Relaxed structures: In2GaAs2Sb

In In2GaAs2Sb, one As atom in 8 (next to 4 In) was replaced by Si or Te. All runs used one cell of 24 atoms, in which the atoms and the lattice relaxed.

Si substituting for As (next to 4 In) in In2GaAs2Sb (P3m1), 1 in 8, relaxed in PBE (VASP):
{"group": "P3m1", "cell": {"a": 8.69, "c": 10.882}, "sites": [["As", "1b", "1/3", "2/3", 0.918], ["As", "3d", 0.3349, 0.1675, 0.9192], ["As", "3d", 0.5017, 0.0033, 0.5914], ["Ga", "1c", "2/3", "1/3", 0.9873], ["Ga", "3d", 0.1666, 0.3332, 0.9849], ["In", "1a", 0, 0, 0.355], ["In", "1b", "1/3", "2/3", 0.6695], ["In", "3d", 0.0022, 0.5011, 0.3485], ["In", "3d", 0.3225, 0.1612, 0.6706], ["Sb", "1c", "2/3", "1/3", 0.2361], ["Sb", "3d", 0.1652, 0.3303, 0.2334], ["Si", "1a", 0, 0, 0.5903]]}

Te substituting for As (next to 4 In) in In2GaAs2Sb (P3m1), 1 in 8, relaxed in PBE (VASP):
{"group": "P3m1", "cell": {"a": 8.884, "c": 10.853}, "sites": [["As", "1b", "1/3", "2/3", 0.9226], ["As", "3d", 0.0028, 0.5014, 0.5891], ["As", "3d", 0.3338, 0.1669, 0.9272], ["Ga", "1c", "2/3", "1/3", 0.9869], ["Ga", "3d", 0.1682, 0.3365, 0.9843], ["In", "1a", 0, 0, 0.314], ["In", "1b", "1/3", "2/3", 0.6769], ["In", "3d", 0.3566, 0.1783, 0.6818], ["In", "3d", 0.5017, 0.0035, 0.3419], ["Sb", "1c", "2/3", "1/3", 0.2367], ["Sb", "3d", 0.1711, 0.3422, 0.235], ["Te", "1a", 0, 0, 0.585]]}
